Relaxed structures: HfZrO3Te

A uniaxial stress strained a sheet of HfZrO3Te along a shortest lattice vector. Positive strain is tensile. The atoms and the rest of the lattice relaxed, so that the only stress is the imposed one.

A sheet of HfZrO3Te, -1% uniaxial strain along a shortest lattice vector, relaxed in PBEsol (VASP):
6
Lattice="0 -3.9854 0 3.1798 0 0 0 0 18.6817" pbc="T T F"
O 1.59 0 6.473
Hf 0 0 7.577
O 0 -1.993 8.241
O 1.59 0 9.217
Zr 1.59 -1.993 9.873
Te 0 -1.993 12.217

A sheet of HfZrO3Te, +1% uniaxial strain along a shortest lattice vector, relaxed in PBEsol (VASP):
6
Lattice="0 -3.9751 0 3.2441 0 0 0 0 18.6817" pbc="T T F"
O 1.622 0 6.504
Hf 0 0 7.579
O 0 -1.988 8.256
O 1.622 0 9.206
Zr 1.622 -1.988 9.868
Te 0 -1.988 12.183

A sheet of HfZrO3Te, +2% uniaxial strain along a shortest lattice vector, relaxed in PBEsol (VASP):
6
Lattice="0 -3.9688 0 3.2762 0 0 0 0 18.6817" pbc="T T F"
O 1.638 0 6.519
Hf 0 0 7.58
O 0 -1.984 8.264
O 1.638 0 9.202
Zr 1.638 -1.984 9.866
Te 0 -1.984 12.167

A sheet of HfZrO3Te, +2% uniaxial strain along a shortest lattice vector, other dimensions held, relaxed in PBEsol (VASP):
6
Lattice="0 -3.9802 0 3.2762 0 0 0 0 18.6817" pbc="T T F"
O 1.638 0 6.523
Hf 0 0 7.584
O 0 -1.99 8.261
O 1.638 0 9.205
Zr 1.638 -1.99 9.862
Te 0 -1.99 12.163
